Tetragonal RuIr2Cu from first principles

The starting structure is a calculated one from the Alexandria database (agm003177440).

How was it computed?
Structure relaxed by r2SCAN in our DFT code. Relaxed separately: the hybrid HSE06 (our DFT code).

Computing times, on virtual CPUs of a shared AMD EPYC server
Method | k-points | One run
r2SCAN (our DFT code) | 13×13×5 | 26 s on 1 CPU
OFR2 (VASP) | 13×13×5 | not given
r2SCAN+rVV10 (VASP) | 13×13×5 | not given
HSE06 (our DFT code) | 11×11×4 | 62 s on 2 CPUs
HSEsol (our DFT code) | 11×11×4 | 60 s on 2 CPUs
RPA@r2SCAN (VASP) | n/a | not given
PBEsol+DMFT (w2dynamics) | 22×22×8 | not given
One run is the wall time to compute the 4-atom cell from scratch, at fixed geometry with those k-points, plus any analysis of its bands, orbitals and charges, which differs between methods. The RPA's time for a cell covers about twenty starts of its program, on the primitive cell and several k-meshes, which count as one run. DMFT's k-points and times are for primitive cells, which can have fewer atoms, and one run covers its bands and all the iterations of its loop.

The plasma energy is the unscreened one, from the bands' slopes on the Fermi surface, which was sampled on a fine grid of its own, and not on the k-mesh. It is not the plasmon's energy, which is shifted by transitions between bands. Among metals that have been measured, Drude fits to optical data mostly come within 10% of such values for simple and noble metals. They are up to about 40% lower for transition metals and their compounds, and lower still for strongly correlated ones. The mean over directions is a root mean square. Spin-orbit coupling can matter with Ir: in tests on metals with 5d elements, it lowered the plasma energy by 5% typically and 17% at most. The resistivity is only the part that phonons cause in a perfect, ordered crystal, by the Boltzmann equation with harmonic phonons and no thermal expansion. In tests, half of 74 compounds measured 1.1 to 2 times r2SCAN's value, or 1.2 to 2.1 times PBEsol's, in part from their defects. A quarter measured more, carbides often several times as much, and a few about a third less than was computed. Spin-orbit coupling is left out, and can matter with Ir: in tests with Ta, W, Re, Ir and Pt, leaving it out put the resistivity 4 to 36% low. The mean over directions is the inverse of the mean conductivity, and is near a polycrystal's value. HSE06 tends to make a metal's bands too wide and its moments too large, so a GGA is often nearer to measurement.

Where are the atoms?
The crystal is tetragonal (P4/mmm). Its primitive cell in POSCAR format:
RuIr2Cu
1.0
2.706 0 0
0 2.706 0
0 0 7.3336
Cu Ru Ir
1 1 2
Direct
0 0 0.5
0 0 0
0.5 0.5 0.2512
0.5 0.5 0.7488

What is known of its stability?
At 0 K, r2SCAN finds no imaginary vibration in a supercell of 200 atoms. In r2SCAN it is unstable against its elements. The RPA's numerical error is about 5 meV per atom in a crystal with a clear gap and 15 in one without, or at times three times that, so it doesn't resolve smaller differences. In RPA@r2SCAN (VASP), at the r2SCAN geometry, this crystal's formation energy from the elements is 0.047 eV/atom.

What does the calculation predict?
Method | Formation energy (eV/atom) | Volume per atom (Å³) | Resistivity from phonons at 300 K (mean over directions), in μΩ cm | Drude plasma energy (mean over directions), in eV
r2SCAN | 0.039 | 13.43 | 10.9 | 7.14
HSE06 | 0.078 | 13.31 | n/a | n/a

It has no band gap in r2SCAN, and the states at the Fermi level are mainly Ir d and Ru d. It has none in HSE06 or HSEsol either. Dynamical mean-field theory (PBEsol+DMFT in w2dynamics; U = 9.4 eV and J = 0.98 eV on Cu d; U = 4.7 eV and J = 0.62 eV on Ru d) describes the paramagnet at 600 K. Such results depend on U and J. The paramagnet is a Fermi liquid. It has a mass enhancement of 1.1 and no large unscreened d moment.